Relaxed structures: HfNiP

In HfNiP, every Hf atom was replaced by Ti, Zr or Ta. Each began in the structure of HfNiP, and the atoms and the lattice relaxed within its symmetry.

HfNiP (P-6m2), relaxed in LDA (Quantum ESPRESSO):
{"group": "P-6m2", "cell": {"a": 3.685, "c": 3.478}, "sites": [["Hf", "1a", 0, 0, 0], ["Ni", "1d", "1/3", "2/3", 0.5], ["P", "1f", "2/3", "1/3", 0.5]]}

HfNiP (P-6m2), relaxed in rSCAN (GPAW):
{"group": "P-6m2", "cell": {"a": 3.725, "c": 3.574}, "sites": [["Hf", "1a", 0, 0, 0], ["Ni", "1d", "1/3", "2/3", 0.5], ["P", "1f", "2/3", "1/3", 0.5]]}

TiNiP (P-6m2), unstable to distortion according to a learned potential, relaxed in PBEsol (our DFT code):
{"group": "P-6m2", "cell": {"a": 3.672, "c": 3.289}, "sites": [["Ni", "1d", "1/3", "2/3", 0.5], ["P", "1f", "2/3", "1/3", 0.5], ["Ti", "1a", 0, 0, 0]]}

TiNiP (P-6m2), unstable to distortion according to a learned potential, relaxed in LDA (Quantum ESPRESSO):
{"group": "P-6m2", "cell": {"a": 3.64, "c": 3.261}, "sites": [["Ni", "1d", "1/3", "2/3", 0.5], ["P", "1f", "2/3", "1/3", 0.5], ["Ti", "1a", 0, 0, 0]]}

TiNiP (P-6m2), unstable to distortion according to a learned potential, relaxed in rSCAN (GPAW):
{"group": "P-6m2", "cell": {"a": 3.67, "c": 3.355}, "sites": [["Ni", "1d", "1/3", "2/3", 0.5], ["P", "1f", "2/3", "1/3", 0.5], ["Ti", "1a", 0, 0, 0]]}

ZrNiP (P-6m2), relaxed in PBEsol (our DFT code):
{"group": "P-6m2", "cell": {"a": 3.734, "c": 3.582}, "sites": [["Ni", "1d", "1/3", "2/3", 0.5], ["P", "1f", "2/3", "1/3", 0.5], ["Zr", "1a", 0, 0, 0]]}

ZrNiP (P-6m2), relaxed in LDA (Quantum ESPRESSO):
{"group": "P-6m2", "cell": {"a": 3.704, "c": 3.561}, "sites": [["Ni", "1d", "1/3", "2/3", 0.5], ["P", "1f", "2/3", "1/3", 0.5], ["Zr", "1a", 0, 0, 0]]}

ZrNiP (P-6m2), relaxed in rSCAN (GPAW):
{"group": "P-6m2", "cell": {"a": 3.741, "c": 3.631}, "sites": [["Ni", "1d", "1/3", "2/3", 0.5], ["P", "1f", "2/3", "1/3", 0.5], ["Zr", "1a", 0, 0, 0]]}

TaNiP (P-6m2), relaxed in PBEsol (our DFT code):
{"group": "P-6m2", "cell": {"a": 3.64, "c": 3.414}, "sites": [["Ni", "1d", "1/3", "2/3", 0.5], ["P", "1f", "2/3", "1/3", 0.5], ["Ta", "1a", 0, 0, 0]]}

TaNiP (P-6m2), relaxed in LDA (Quantum ESPRESSO):
{"group": "P-6m2", "cell": {"a": 3.608, "c": 3.386}, "sites": [["Ni", "1d", "1/3", "2/3", 0.5], ["P", "1f", "2/3", "1/3", 0.5], ["Ta", "1a", 0, 0, 0]]}

TaNiP (P-6m2), relaxed in rSCAN (GPAW):
{"group": "P-6m2", "cell": {"a": 3.643, "c": 3.445}, "sites": [["Ni", "1d", "1/3", "2/3", 0.5], ["P", "1f", "2/3", "1/3", 0.5], ["Ta", "1a", 0, 0, 0]]}

TaNiP (P-6m2), held on the lattice of HfNiP, spin-polarized, relaxed in r2SCAN (our DFT code):
{"group": "P-6m2", "cell": {"a": 3.722, "c": 3.586}, "sites": [["Ni", "1d", "1/3", "2/3", 0.5], ["P", "1f", "2/3", "1/3", 0.5], ["Ta", "1a", 0, 0, 0]]}

TaNiP (P-6m2), held on the lattice of HfNiP, spin-polarized, relaxed in PBEsol (our DFT code):
{"group": "P-6m2", "cell": {"a": 3.721, "c": 3.528}, "sites": [["Ni", "1d", "1/3", "2/3", 0.5], ["P", "1f", "2/3", "1/3", 0.5], ["Ta", "1a", 0, 0, 0]]}

TaNiP (P-6m2), held on the lattice of HfNiP, spin-polarized, relaxed in LDA (Quantum ESPRESSO):
{"group": "P-6m2", "cell": {"a": 3.685, "c": 3.478}, "sites": [["Ni", "1d", "1/3", "2/3", 0.5], ["P", "1f", "2/3", "1/3", 0.5], ["Ta", "1a", 0, 0, 0]]}

TaNiP (P-6m2), held on the lattice of HfNiP, spin-polarized, relaxed in rSCAN (GPAW):
{"group": "P-6m2", "cell": {"a": 3.725, "c": 3.574}, "sites": [["Ni", "1d", "1/3", "2/3", 0.5], ["P", "1f", "2/3", "1/3", 0.5], ["Ta", "1a", 0, 0, 0]]}
